Relaxed structures: Li2Pt7Pd7

Biaxial strain was applied to Li2Pt7Pd7 in the (001) plane. Positive strain is tensile. Indices refer to the conventional cell of the ordered crystal (C2). On the cubic axes of the simpler crystal in which Pd and Pt aren't told apart, (001) is of the type {111}. The atoms and the rest of the lattice relaxed, so that the only stress is the imposed one.

Li2Pt7Pd7 (C2), +0.5% biaxial strain in the (001) plane, relaxed in PBEsol (VASP):
{"group": "C2", "cell": {"a": 9.505, "b": 5.472, "c": 9.412, "beta": 109.47}, "sites": [["Li", "4c", 0.2493, 0.7496, 0.751], ["Pd", "2a", 0, 0.7523, 0], ["Pd", "4c", 0.0007, 0.0003, 0.2485], ["Pd", "4c", 0.2494, 0.2499, 0.7508], ["Pd", "4c", 0.2498, 0.5046, 0.9984], ["Pt", "2a", 0, 0.2544, 0], ["Pt", "2b", 0, 0.248, 0.5], ["Pt", "2b", 0, 0.7467, 0.5], ["Pt", "4c", 0.0007, 0.4988, 0.2484], ["Pt", "4c", 0.2499, 0.4962, 0.4985]]}

Li2Pt7Pd7 (C2), +1% biaxial strain in the (001) plane, relaxed in PBEsol (VASP):
{"group": "C2", "cell": {"a": 9.552, "b": 5.5, "c": 9.384, "beta": 109.65}, "sites": [["Li", "4c", 0.2493, 0.7496, 0.751], ["Pd", "2a", 0, 0.7521, 0], ["Pd", "4c", 0.0007, 0.0004, 0.2485], ["Pd", "4c", 0.2495, 0.2499, 0.7508], ["Pd", "4c", 0.2498, 0.5046, 0.9983], ["Pt", "2a", 0, 0.2545, 0], ["Pt", "2b", 0, 0.2482, 0.5], ["Pt", "2b", 0, 0.7467, 0.5], ["Pt", "4c", 0.0008, 0.4987, 0.2484], ["Pt", "4c", 0.2499, 0.4962, 0.4985]]}

Li2Pt7Pd7 (C2), +1.5% biaxial strain in the (001) plane, relaxed in PBEsol (VASP):
{"group": "C2", "cell": {"a": 9.599, "b": 5.527, "c": 9.356, "beta": 109.83}, "sites": [["Li", "4c", 0.2493, 0.7496, 0.751], ["Pd", "2a", 0, 0.7519, 0], ["Pd", "4c", 0.0008, 0.0005, 0.2485], ["Pd", "4c", 0.2495, 0.2499, 0.7507], ["Pd", "4c", 0.2498, 0.5047, 0.9983], ["Pt", "2a", 0, 0.2545, 0], ["Pt", "2b", 0, 0.2483, 0.5], ["Pt", "2b", 0, 0.7467, 0.5], ["Pt", "4c", 0.0008, 0.4986, 0.2485], ["Pt", "4c", 0.25, 0.4961, 0.4985]]}

Li2Pt7Pd7 (C2), +1.5% biaxial strain in the (001) plane, other dimensions held, relaxed in PBEsol (VASP):
{"group": "C2", "cell": {"a": 9.599, "b": 5.527, "c": 9.456, "beta": 109.55}, "sites": [["Li", "4c", 0.2492, 0.7495, 0.7508], ["Pd", "2a", 0, 0.7522, 0], ["Pd", "4c", 0.001, 0.0005, 0.2486], ["Pd", "4c", 0.2492, 0.2499, 0.7505], ["Pd", "4c", 0.2497, 0.5048, 0.9981], ["Pt", "2a", 0, 0.2549, 0], ["Pt", "2b", 0, 0.2482, 0.5], ["Pt", "2b", 0, 0.7464, 0.5], ["Pt", "4c", 0.001, 0.4985, 0.2485], ["Pt", "4c", 0.2498, 0.496, 0.4984]]}
